Relaxed structures: Al2Te3

A uniaxial stress strained Al2Te3 along [110]. Positive strain is tensile. The atoms and the rest of the lattice relaxed, so that the only stress is the imposed one.

Al2Te3 (I41md), relaxed in SG4 (VASP):
{"group": "I4_1md", "cell": {"a": 7.646, "c": 11.694}, "sites": [["Al", "8b", 0, 0.2294, 0.7494], ["Te", "4a", 0, 0, 0.3673], ["Te", "8b", 0, 0.2403, 0.9743]]}

Al2Te3 (I41md), +1.2% uniaxial strain along [110], relaxed in HSE06 (VASP):
{"group": "Fdd2", "cell": {"a": 10.843, "b": 11.069, "c": 11.97}, "sites": [["Al", "16b", 0.1141, 0.3846, 0.75], ["Te", "8a", 0, 0, 0.6254], ["Te", "16b", 0.1201, 0.3738, 0.53]]}

Al2Te3 (I41md), +1.2% uniaxial strain along [110], relaxed in PBEsol (Quantum ESPRESSO):
{"group": "Fdd2", "cell": {"a": 10.72, "b": 10.963, "c": 11.737}, "sites": [["Al", "16b", 0.1136, 0.3842, 0.7505], ["Te", "8a", 0, 0, 0.632], ["Te", "16b", 0.1166, 0.3754, 0.5262]]}

Al2Te3 (I41md), +1.2% uniaxial strain along [110], relaxed in r2SCAN (VASP):
{"group": "Fdd2", "cell": {"a": 10.873, "b": 11.098, "c": 11.929}, "sites": [["Al", "16b", 0.1139, 0.3847, 0.7503], ["Te", "8a", 0, 0, 0.6264], ["Te", "16b", 0.1199, 0.3739, 0.5292]]}

Al2Te3 (I41md), +1.2% uniaxial strain along [110], relaxed in SG4 (VASP):
{"group": "Fdd2", "cell": {"a": 10.706, "b": 10.943, "c": 11.692}, "sites": [["Al", "16b", 0.1137, 0.3844, 0.7507], ["Te", "8a", 0, 0, 0.6326], ["Te", "16b", 0.1165, 0.376, 0.5257]]}

Al2Te3 (I41md), +2.4% uniaxial strain along [110], relaxed in HSE06 (VASP):
{"group": "Fdd2", "cell": {"a": 10.746, "b": 11.2, "c": 11.969}, "sites": [["Al", "16b", 0.1135, 0.3842, 0.7501], ["Te", "8a", 0, 0, 0.6251], ["Te", "16b", 0.1173, 0.3707, 0.53]]}

Al2Te3 (I41md), +2.4% uniaxial strain along [110], relaxed in PBEsol (Quantum ESPRESSO):
{"group": "Fdd2", "cell": {"a": 10.601, "b": 11.093, "c": 11.746}, "sites": [["Al", "16b", 0.1125, 0.3833, 0.7504], ["Te", "8a", 0, 0, 0.6318], ["Te", "16b", 0.1127, 0.3717, 0.5264]]}

Al2Te3 (I41md), +2.4% uniaxial strain along [110], relaxed in r2SCAN (VASP):
{"group": "Fdd2", "cell": {"a": 10.778, "b": 11.23, "c": 11.929}, "sites": [["Al", "16b", 0.1132, 0.3842, 0.7504], ["Te", "8a", 0, 0, 0.6261], ["Te", "16b", 0.1171, 0.3708, 0.5293]]}

Al2Te3 (I41md), +2.4% uniaxial strain along [110], relaxed in SG4 (VASP):
{"group": "Fdd2", "cell": {"a": 10.595, "b": 11.073, "c": 11.7}, "sites": [["Al", "16b", 0.1128, 0.3837, 0.7507], ["Te", "8a", 0, 0, 0.6322], ["Te", "16b", 0.1129, 0.3725, 0.5259]]}

Al2Te3 (I41md), +3.6% uniaxial strain along [110], relaxed in HSE06 (VASP):
{"group": "Fdd2", "cell": {"a": 10.65, "b": 11.331, "c": 11.971}, "sites": [["Al", "16b", 0.113, 0.3838, 0.7501], ["Te", "8a", 0, 0, 0.6248], ["Te", "16b", 0.1146, 0.3679, 0.5302]]}

Al2Te3 (I41md), +3.6% uniaxial strain along [110], relaxed in PBEsol (Quantum ESPRESSO):
{"group": "Fdd2", "cell": {"a": 10.49, "b": 11.223, "c": 11.757}, "sites": [["Al", "16b", 0.1118, 0.3828, 0.7504], ["Te", "8a", 0, 0, 0.6313], ["Te", "16b", 0.1093, 0.3684, 0.5266]]}

Al2Te3 (I41md), +3.6% uniaxial strain along [110], relaxed in r2SCAN (VASP):
{"group": "Fdd2", "cell": {"a": 10.684, "b": 11.362, "c": 11.932}, "sites": [["Al", "16b", 0.1127, 0.3838, 0.7504], ["Te", "8a", 0, 0, 0.6257], ["Te", "16b", 0.1144, 0.3679, 0.5294]]}

Al2Te3 (I41md), +3.6% uniaxial strain along [110], relaxed in SG4 (VASP):
{"group": "Fdd2", "cell": {"a": 10.486, "b": 11.203, "c": 11.712}, "sites": [["Al", "16b", 0.1121, 0.3833, 0.7507], ["Te", "8a", 0, 0, 0.6317], ["Te", "16b", 0.1096, 0.3693, 0.5262]]}

Al2Te3 (I41md), +3.6% uniaxial strain along [110], other dimensions held, relaxed in HSE06 (VASP):
{"group": "Fdd2", "cell": {"a": 10.938, "b": 11.331, "c": 11.975}, "sites": [["Al", "16b", 0.1138, 0.3847, 0.7507], ["Te", "8a", 0, 0, 0.6233], ["Te", "16b", 0.1206, 0.3701, 0.5304]]}

Al2Te3 (I41md), +3.6% uniaxial strain along [110], other dimensions held, relaxed in PBEsol (Quantum ESPRESSO):
{"group": "Fdd2", "cell": {"a": 10.833, "b": 11.223, "c": 11.739}, "sites": [["Al", "16b", 0.1133, 0.3845, 0.7512], ["Te", "8a", 0, 0, 0.6297], ["Te", "16b", 0.1175, 0.372, 0.5267]]}

Al2Te3 (I41md), +3.6% uniaxial strain along [110], other dimensions held, relaxed in r2SCAN (VASP):
{"group": "Fdd2", "cell": {"a": 10.967, "b": 11.362, "c": 11.936}, "sites": [["Al", "16b", 0.1135, 0.3848, 0.7509], ["Te", "8a", 0, 0, 0.6242], ["Te", "16b", 0.1202, 0.3702, 0.5297]]}

Al2Te3 (I41md), +3.6% uniaxial strain along [110], other dimensions held, relaxed in SG4 (VASP):
{"group": "Fdd2", "cell": {"a": 10.813, "b": 11.203, "c": 11.692}, "sites": [["Al", "16b", 0.1133, 0.3848, 0.7515], ["Te", "8a", 0, 0, 0.63], ["Te", "16b", 0.1172, 0.3725, 0.5262]]}
